In3GaP4O16 (C2)

This crystal was derived from InVO4 (P2/c) by replacing 25% of the In by Ga in an ordered pattern, then replacing V by P.

The geometry is from HSE06 (VASP, 520 eV cutoff) under symmetry constraints. Values from r2SCAN (VASP) and the machine-learned potential PET-OMat-S follow a separate relaxation.

Computing times, on virtual CPUs of a shared AMD EPYC server
Method | k-points | One run
HSE06 (VASP) | 2×2×2 | 12 min on 16 CPUs
r2SCAN (VASP) | 4×4×4 | 3.4 min on 8 CPUs
MS2 (VASP) | 4×4×4 | 5.4 min on 4 CPUs
MN15-L (VASP) | 4×4×4 | 20 min on 12 CPUs
HSEsol (VASP) | 2×2×2 | 5.5 min on 16 CPUs
HSE06+BSE (VASP) | 4×4×4 | 28 min on 16 CPUs
PET-OMat-S | n/a | under 1 s on 1 CPU
One run is the wall time to compute the 24-atom cell from scratch, at fixed geometry with those k-points, plus any analysis of its bands, orbitals and charges, which differs between methods. Semilocal runs correct the energies, forces and stresses of HSE06 (VASP) for a coarse k-mesh, and a single run's time leaves them out. The time of a method with +BSE in its name includes its semilocal bands and screening, but not the run whose gap it borrows.

The formation energy's elemental references include orthorhombic P. The HSE06 k-mesh is coarse, which can put its gap about 0.1 eV off.

data_In3GaP4O16
_symmetry_space_group_name_H-M 'C2'
_symmetry_Int_Tables_number 5
_cell_length_a 9.051
_cell_length_b 10.777
_cell_length_c 6.227
_cell_angle_alpha 90
_cell_angle_beta 131.99
_cell_angle_gamma 90
loop_
_atom_site_label
_atom_site_fract_x
_atom_site_fract_y
_atom_site_fract_z
O1 0.0532 0.0537 0.373
O2 0.0459 0.5458 0.3519
O3 0.1885 0.6979 0.1118
O4 0.1998 0.2014 0.1375
O5 0.2413 0.4263 0.1903
O6 0.253 0.9197 0.2071
O7 0.4937 0.3347 0.2985
O8 0.0024 0.3248 0.6996
P1 0.2529 0.8017 0.0005
P2 0 0.9526 0.5
P3 0 0.4451 0.5
Ga1 0 0.5227 0
In1 0 0.0355 0
In2 0.2611 0.2158 0.5189

At 0 K, PET-OMat-S finds no imaginary vibration at the zone centre.

Property | Method and value
Band gap (eV) | HSE06 gives 4.56, r2SCAN gives 3.28
Formation energy (eV/atom) | HSE06 gives −1.847, r2SCAN gives −1.958
Volume per atom (Å³) | HSE06 gives 9.40, r2SCAN gives 9.46, PET-OMat-S gives 9.84
Bulk modulus (GPa) | PET-OMat-S gives 167

In HSE06 the gap is nearly direct; the valence edge is mainly O p; the conduction edge is mainly O s and In s. Excitons were added by the Bethe-Salpeter equation (HSE06+BSE, in VASP), on r2SCAN bands moved rigidly to the gap of HSE06. The equation's k-mesh and limited bands can put its refractive index 5% off, or 10% near the absorption edge. HSE06's gap is often 1 to 3 eV too narrow in a wide-gap crystal, and about 1 eV in a thin film, which puts the excitons too low by as much, and an index up to 15% too high. In HSE06+BSE, the mean refractive index at 589 nm is 1.93.